Trigonal NiPbH6 from first principles

NiPbH6 was derived from NiPbF6 (R-3) by replacing F by H.

VASP relaxed the cell in r2SCAN, with PBE PAW potentials (H, Ni, Pb_d), a 520 eV cutoff, Gaussian smearing of 0.02 eV. A copy was also relaxed with the hybrid HSE06 (VASP) and PBEsol (VASP).

Computing times, on virtual CPUs of a shared Intel Xeon server
Method | k-points | One run
r2SCAN (VASP) | 6×6×6 | not given
r2SCAN (GPAW) | 6×6×6 | 1.9 min on 2 CPUs
PBEsol (VASP) | 6×6×6 | not given
SCAN (GPAW) | 6×6×6 | 1.8 min on 2 CPUs
revPBE0 (VASP) | 4×4×4 | not given
HSE06 (VASP) | 4×4×4 | not given
RPA@r2SCAN (VASP) | n/a | not given
PBEsol+DMFT (w2dynamics) | 10×10×10 | not given
One run is the wall time to compute the 8-atom cell from scratch, at fixed geometry with those k-points, plus any analysis of its bands, orbitals and charges, which differs between methods. Semilocal runs correct the energies, forces and stresses of HSE06 (VASP) for a coarse k-mesh, and a single run's time leaves them out. The RPA's time for a cell covers about twenty starts of its program, on the primitive cell and several k-meshes, which count as one run. DMFT's k-points and times are for primitive cells, which can have fewer atoms, and one run covers its bands and all the iterations of its loop.

A machine-learned potential finds that this structure, once disturbed, distorts and gains at least 6 meV per atom. The properties listed below are for a state with no moment on Ni. Spin-orbit coupling is left out of the properties listed below, though the crystal holds Pb. The HSE06 k-mesh is coarse, which can put its gap about 0.05 eV off.

The crystal is trigonal (R-3m). Its primitive cell in extended XYZ format, in Å:
8
Lattice="2.3085 1.3328 3.9524 -2.3085 1.3328 3.9524 0 -2.6656 3.9524" pbc="T T T"
H -1.075 -0.621 5.105
H 1.075 0.621 6.752
H 0 1.242 5.105
H 0 -1.242 6.752
H 1.075 -0.621 5.105
H -1.075 0.621 6.752
Ni 0 0 5.929
Pb 0 0 0

At 0 K, PBEsol finds it unstable, with imaginary vibration at the zone centre (down to 38i cm⁻¹), though local-orbital optB88-vdW in the program SIESTA finds no imaginary vibration at the zone centre. In r2SCAN it is unstable against its elements. The RPA's numerical error is about 5 meV per atom in a crystal with a clear gap and 15 in one without (40 in a magnetic metal), or at times three times that, so it doesn't resolve smaller differences. Its formation energies count from magnetic elements whose own energies can be 0.1 to 0.2 eV per atom off. In RPA@r2SCAN (VASP), at the r2SCAN geometry, this crystal's formation energy from the elements is 0.303 eV/atom.

Property | Method and value
Band gap (eV) | r2SCAN gives 2.65, HSE06 gives 3.14, PBEsol gives 2.12
Formation energy (eV/atom) | r2SCAN gives 0.195, HSE06 gives 0.200, PBEsol gives 0.156
Volume per atom (Å³) | r2SCAN gives 9.12, HSE06 gives 9.12, PBEsol gives 8.69
Bulk modulus (GPa) | r2SCAN gives 47, PBEsol gives 49
Harmonic-mean electron mass (m_e) | r2SCAN gives 0.374, HSE06 gives 0.285, PBEsol gives 0.274

In r2SCAN the gap is indirect; the valence edge is mainly Pb s and H s. Dynamical mean-field theory (PBEsol+DMFT in w2dynamics; U = 8.9 eV and J = 0.93 eV on Ni d) describes the paramagnet at 600 K. Such results depend on U and J, and a gap is typically 0.6 eV off. The paramagnet is an insulator, whose states are 2% Ni d just below the gap and 19% just above. It has a gap of about 2.0 eV and no large unscreened d moment.